Relaxed structures: Sb2Se2Te

The amount of Si in a sheet of strained Sb2Se2Te was varied, by putting it in place of one Sb atom (next to 6 Se) in cells of 35, 20 and 10 atoms. In each cell the atoms relaxed at a fixed lattice.

A sheet of Sb2Se2Te, under -1.6% of biaxial strain in its plane, relaxed in LDA (VASP):
5
Lattice="3.9874 0 0 -1.9937 3.4532 0 0 0 19.9474" pbc="T T F"
Te 0 0 6.461
Sb 1.994 1.151 8.271
Se 0 2.302 10.107
Sb 0 0 11.955
Se 1.994 1.151 13.481

Si substituting for Sb (next to 6 Se) in a sheet of Sb2Se2Te, under -1.6% of biaxial strain in its plane, 7.14% Si, spin-polarized, relaxed in LDA (VASP):
35
Lattice="-9.9686 3.4532 0 1.9937 -10.3597 0 0 0 19.9474" pbc="T T F"
Te -3.993 -6.916 6.481
Te 0.011 -6.906 6.481
Te -5.958 -3.43 6.511
Te -2 -3.444 6.481
Te -7.966 -0.032 6.511
Te -4.019 0.009 6.511
Te 0 0 6.47
Sb -0.003 -9.21 8.285
Sb -5.981 -5.752 8.285
Sb -1.994 -5.755 8.28
Sb -7.973 -2.334 8.336
Sb -3.961 -2.285 8.336
Sb 0.003 -2.304 8.285
Sb -6.01 1.165 8.336
Se -2.003 -8.06 10.116
Se -3.985 -4.595 10.116
Se 0.007 -4.611 10.116
Se -5.981 -1.151 10.13
Se -7.976 -4.718 10.164
Se -1.895 -1.095 10.164
Se -8.072 2.36 10.164
Si 0 0 11.849
Sb -4.017 -6.92 11.959
Sb 0.026 -6.925 11.959
Sb -6.03 -3.488 11.954
Sb -1.99 -3.421 11.959
Sb -3.933 -0.025 11.954
Sb -7.981 0.059 11.954
Se 0.261 -9.36 13.296
Se -6.242 -5.905 13.296
Se 0.001 -2.001 13.296
Se -1.994 -5.755 13.468
Se -7.992 -2.279 13.473
Se -3.998 -2.328 13.473
Se -5.953 1.155 13.473

Si substituting for Sb (next to 6 Se) in a sheet of Sb2Se2Te, under -1.6% of biaxial strain in its plane, 12.5% Si, spin-polarized, relaxed in LDA (VASP):
20
Lattice="7.9749 0 0 -3.9874 6.9064 0 0 0 19.9474" pbc="T T F"
Te 0 0 6.477
Te -1.973 3.465 6.544
Te 1.973 3.465 6.544
Te 0 6.882 6.544
Sb 1.986 1.147 8.311
Sb 5.989 1.147 8.311
Sb 3.987 4.613 8.311
Sb 0 4.604 8.414
Se 3.987 2.302 10.086
Se 0 2.206 10.188
Se -2.077 5.804 10.188
Se 2.077 5.804 10.188
Si 0 0 11.887
Sb -1.978 3.462 11.93
Sb 1.978 3.462 11.93
Sb 0 6.888 11.93
Se 1.746 1.008 13.289
Se 6.229 1.008 13.289
Se 3.987 4.891 13.289
Se 0 4.604 13.45

Si substituting for Sb (next to 6 Se) in a sheet of Sb2Se2Te, under -1.6% of biaxial strain in its plane, 25% Si, relaxed in LDA (VASP):
10
Lattice="0 6.9064 0 -3.9874 0 0 0 0 19.9474" pbc="T T F"
Te 0 6.864 6.537
Te -1.994 3.492 6.593
Sb -1.994 1.145 8.31
Sb 0 4.6 8.453
Se 0 2.226 10.165
Se -1.994 5.838 10.233
Sb -1.994 3.484 11.912
Si 0 6.871 11.895
Se -1.994 0.897 13.155
Se 0 4.871 13.296
